Relaxed structures: HgS

Shear strain was applied to HgS between [1-100] and [11-20]. The strain is the decrease of the right angle between them, in hundredths of a radian. Only the atoms relaxed in the strained cells.

HgS (P3221), relaxed in HSE06+D3 (VASP):
{"group": "P3_221", "cell": {"a": 4.279, "c": 9.617}, "sites": [["Hg", "3a", 0, 0.2562, "1/3"], ["S", "3b", 0, 0.531, "5/6"]]}

HgS (P3221), relaxed in vdW-DF (SIESTA):
{"group": "P3_221", "cell": {"a": 4.148, "c": 9.743}, "sites": [["Hg", "3a", 0, 0.3267, "1/3"], ["S", "3b", 0, 0.4754, "5/6"]]}

HgS (P3221), +1.5% shear strain between [1-100] and [11-20], relaxed in HSE06+D3 (VASP):
6
Lattice="3.7225 2.1677 0 -3.6904 2.1121 0 0 0 9.6197" pbc="T T T"
Hg 0.03 3.183 0.002
S 1.98 1.162 1.604
Hg -0.945 0.544 3.206
S 0 2.007 4.808
Hg -2.735 2.665 6.412
S 1.767 3.278 8.017

HgS (P3221), +1.5% shear strain between [1-100] and [11-20], relaxed in rev-vdW-DF2 (VASP):
6
Lattice="3.6412 2.1204 0 -3.6098 2.066 0 0 0 9.5462" pbc="T T T"
Hg 0.025 2.982 0
S 1.818 1.065 1.594
Hg -1.038 0.596 3.182
S 0.005 2.099 4.768
Hg -2.561 2.675 6.364
S 1.844 3.143 7.958

HgS (P3221), +1.5% shear strain between [1-100] and [11-20], relaxed in r2SCAN+D3(BJ) (VASP):
6
Lattice="3.6393 2.1193 0 -3.608 2.0649 0 0 0 9.5565" pbc="T T T"
Hg 0.026 3.036 0.001
S 1.86 1.089 1.595
Hg -0.99 0.569 3.185
S 0.005 2.049 4.774
Hg -2.609 2.645 6.371
S 1.801 3.165 7.966

HgS (P3221), +1.5% shear strain between [1-100] and [11-20], relaxed in vdW-DF (SIESTA):
6
Lattice="3.6079 2.101 0 -3.5768 2.0471 0 0 0 9.7433" pbc="T T T"
S 1.718 1.005 1.627
Hg -1.166 0.667 3.25
S 0.006 2.177 4.866
Hg 1.182 0.69 6.498
S 1.91 3.066 8.122
Hg 0.021 2.792 9.74

HgS (P3221), +3% shear strain between [1-100] and [11-20], relaxed in HSE06+D3 (VASP):
6
Lattice="3.7385 2.1955 0 -3.6743 2.0843 0 0 0 9.6197" pbc="T T T"
Hg 0.06 3.185 0.003
S 1.994 1.188 1.606
Hg -0.938 0.539 3.205
S 0 2.007 4.806
Hg -2.716 2.641 6.411
S 1.793 3.28 8.017

HgS (P3221), +3% shear strain between [1-100] and [11-20], relaxed in rev-vdW-DF2 (VASP):
6
Lattice="3.6569 2.1475 0 -3.5941 2.0388 0 0 0 9.5462" pbc="T T T"
Hg 0.051 2.982 0
S 1.83 1.086 1.596
Hg -1.033 0.589 3.182
S 0.01 2.099 4.763
Hg -2.54 2.655 6.364
S 1.87 3.148 7.96

HgS (P3221), +3% shear strain between [1-100] and [11-20], relaxed in r2SCAN+D3(BJ) (VASP):
6
Lattice="3.655 2.1465 0 -3.5923 2.0378 0 0 0 9.5565" pbc="T T T"
Hg 0.053 3.038 0.002
S 1.872 1.111 1.598
Hg -0.984 0.563 3.185
S 0.009 2.049 4.769
Hg -2.589 2.623 6.37
S 1.828 3.17 7.968

HgS (P3221), +3% shear strain between [1-100] and [11-20], relaxed in vdW-DF (SIESTA):
6
Lattice="3.6235 2.128 0 -3.5613 2.0202 0 0 0 9.7433" pbc="T T T"
S 1.728 1.028 1.628
Hg -1.152 0.654 3.251
S 0.008 2.175 4.863
Hg 1.188 0.697 6.5
S 1.935 3.072 8.124
Hg 0.041 2.799 9.736

HgS (P3221), +4.5% shear strain between [1-100] and [11-20], relaxed in HSE06+D3 (VASP):
6
Lattice="3.7546 2.2233 0 -3.6583 2.0565 0 0 0 9.6197" pbc="T T T"
Hg 0.089 3.184 0.005
S 2.007 1.212 1.608
Hg -0.935 0.536 3.205
S 0 2.009 4.804
Hg -2.693 2.618 6.411
S 1.821 3.28 8.017

HgS (P3221), +4.5% shear strain between [1-100] and [11-20], relaxed in rev-vdW-DF2 (VASP):
6
Lattice="3.6726 2.1747 0 -3.5784 2.0116 0 0 0 9.5462" pbc="T T T"
Hg 0.076 2.983 0
S 1.841 1.107 1.599
Hg -1.026 0.582 3.182
S 0.015 2.099 4.758
Hg -2.519 2.634 6.364
S 1.896 3.153 7.961

HgS (P3221), +4.5% shear strain between [1-100] and [11-20], relaxed in r2SCAN+D3(BJ) (VASP):
6
Lattice="3.6707 2.1736 0 -3.5766 2.0106 0 0 0 9.5565" pbc="T T T"
Hg 0.079 3.037 0.003
S 1.883 1.133 1.601
Hg -0.979 0.557 3.184
S 0.013 2.049 4.765
Hg -2.569 2.602 6.37
S 1.854 3.174 7.969

HgS (P3221), +4.5% shear strain between [1-100] and [11-20], relaxed in vdW-DF (SIESTA):
6
Lattice="3.6391 2.1549 0 -3.5457 1.9932 0 0 0 9.7433" pbc="T T T"
S 1.738 1.048 1.631
Hg -1.145 0.644 3.252
S 0.014 2.174 4.859
Hg -2.35 2.7 6.502
S 1.959 3.075 8.125
Hg 0.063 2.803 9.733
